Relaxed structures: TiSe2

One point defect at a time was put into TiSe2: Se vacancy; Ti vacancy; Li interstitial. The perfect cell has 27 atoms. Its lattice was held, and the atoms relaxed.

A neutral Se vacancy in TiSe2 (P-3m1), 27-atom cell, relaxed in PBE+D3(BJ) (VASP):
{"group": "R3m", "cell": {"a": 10.447, "c": 17.6}, "sites": [["Se", "3a", 0, 0, 0.0195], ["Se", "3a", 0, 0, 0.6887], ["Se", "9b", 0.1051, 0.2103, 0.2027], ["Se", "9b", 0.1085, 0.217, 0.5293], ["Se", "9b", 0.1106, 0.5553, 0.5315], ["Se", "18c", 0.007, 0.338, 0.0226], ["Ti", "9b", 0.2087, 0.4173, 0.1194], ["Ti", "9b", 0.2215, 0.4429, 0.773], ["Ti", "9b", 0.2215, 0.1107, 0.7774]]}

A neutral Ti vacancy in TiSe2 (P-3m1), 27-atom cell, relaxed in PBE+D3(BJ) (VASP):
{"group": "R-3m", "cell": {"a": 10.447, "c": 17.6}, "sites": [["Se", "18h", 0.1081, 0.554, 0.5802], ["Se", "18h", 0.11, 0.2201, 0.2449], ["Se", "18h", 0.111, 0.2221, 0.5781], ["Ti", "6c", 0, 0, 0.3335], ["Ti", "18f", 0, 0.3313, 0]]}

A neutral Li interstitial in TiSe2 (P-3m1), 27-atom cell, relaxed in PBE+D3(BJ) (VASP):
{"group": "R-3m", "cell": {"a": 10.447, "c": 17.6}, "sites": [["Li", "3a", 0, 0, 0], ["Se", "18h", 0.1076, 0.5538, 0.7463], ["Se", "18h", 0.1102, 0.5551, 0.4109], ["Se", "18h", 0.111, 0.5555, 0.0784], ["Ti", "3b", 0, 0, 0.5], ["Ti", "6c", 0, 0, 0.1703], ["Ti", "18g", 0, 0.3332, 0.5]]}
